Relaxed structures: Co5Ni3

In Co5Ni3, every Co atom was replaced by Rh, Ir or Pt. Each began in the structure of Co5Ni3, and the atoms and the lattice relaxed within its symmetry.

Co5Ni3 (I-4m2), spin-polarized, relaxed in r2SCAN:
{"group": "I-4m2", "cell": {"a": 3.528, "c": 13.671}, "sites": [["Co", "2a", 0, 0, 0], ["Co", "4e", 0, 0, 0.2506], ["Co", "4f", 0, 0.5, 0.1247], ["Ni", "2b", 0, 0, 0.5], ["Ni", "4f", 0, 0.5, 0.6232]]}

Rh5Ni3 (I-4m2), spin-polarized, relaxed in r2SCAN (doubtful):
{"group": "I-4m2", "cell": {"a": 3.702, "c": 14.902}, "sites": [["Ni", "2b", 0, 0, 0.5], ["Ni", "4f", 0, 0.5, 0.6245], ["Rh", "2a", 0, 0, 0], ["Rh", "4e", 0, 0, 0.2511], ["Rh", "4f", 0, 0.5, 0.1219]]}

Pt5Ni3 (I-4m2), spin-polarized, relaxed in r2SCAN (doubtful):
{"group": "I-4m2", "cell": {"a": 3.788, "c": 15.355}, "sites": [["Ni", "2b", 0, 0, 0.5], ["Ni", "4f", 0, 0.5, 0.6213], ["Pt", "2a", 0, 0, 0], ["Pt", "4e", 0, 0, 0.2488], ["Pt", "4f", 0, 0.5, 0.1215]]}

Rh5Ni3 (I-4m2), held on the lattice of Co5Ni3, relaxed in PBEsol:
{"group": "I-4m2", "cell": {"a": 3.479, "c": 13.747}, "sites": [["Ni", "2b", 0, 0, 0.5], ["Ni", "4f", 0, 0.5, 0.6232], ["Rh", "2a", 0, 0, 0], ["Rh", "4e", 0, 0, 0.2509], ["Rh", "4f", 0, 0.5, 0.1218]]}

Rh5Ni3 (I-4m2), held on the lattice of Co5Ni3, relaxed in r2SCAN:
{"group": "I-4m2", "cell": {"a": 3.528, "c": 13.676}, "sites": [["Ni", "2b", 0, 0, 0.5], ["Ni", "4f", 0, 0.5, 0.6229], ["Rh", "2a", 0, 0, 0], ["Rh", "4e", 0, 0, 0.2507], ["Rh", "4f", 0, 0.5, 0.1217]]}
